Relaxed structures: LaMnSi

One point defect at a time was put into LaMnSi: Si vacancy; Mn vacancy; La vacancy. The perfect cell has 24 atoms. Its lattice was held, and the atoms relaxed.

A neutral Si vacancy in LaMnSi (P4/nmm), 24-atom cell, spin-polarized, relaxed in PBEsol (VASP):
{"group": "I4mm", "cell": {"a": 7.974, "c": 14.9}, "sites": [["La", "2a", 0, 0, 0.4047], ["La", "2a", 0, 0, 0.9191], ["La", "4b", 0, 0.5, 0.4109], ["La", "8c", 0.2455, 0.2455, 0.5935], ["Mn", "8d", 0, 0.2381, 0.7455], ["Mn", "8d", 0, 0.246, 0.2504], ["Si", "2a", 0, 0, 0.1585], ["Si", "4b", 0, 0.5, 0.1667], ["Si", "8c", 0.2474, 0.2474, 0.8357]]}

A neutral Mn vacancy in LaMnSi (P4/nmm), 24-atom cell, spin-polarized, relaxed in PBEsol (VASP):
{"group": "I-4m2", "cell": {"a": 7.974, "c": 14.9}, "sites": [["La", "8i", 0, 0.2387, 0.1591], ["La", "8i", 0, 0.2645, 0.6572], ["Mn", "2b", 0, 0, 0.5], ["Mn", "4f", 0, 0.5, 0.0095], ["Mn", "8g", 0.2315, 0.2315, 0.5], ["Si", "8i", 0, 0.2375, 0.9378], ["Si", "8i", 0, 0.2481, 0.4008]]}

A neutral La vacancy in LaMnSi (P4/nmm), 24-atom cell, spin-polarized, relaxed in PBEsol (VASP):
{"group": "I4mm", "cell": {"a": 7.974, "c": 14.9}, "sites": [["La", "2a", 0, 0, 0.9072], ["La", "4b", 0, 0.5, 0.4119], ["La", "8c", 0.246, 0.246, 0.5859], ["Mn", "8d", 0, 0.2442, 0.2482], ["Mn", "8d", 0, 0.2546, 0.7528], ["Si", "2a", 0, 0, 0.1545], ["Si", "2a", 0, 0, 0.672], ["Si", "4b", 0, 0.5, 0.163], ["Si", "8c", 0.2441, 0.2441, 0.3393]]}
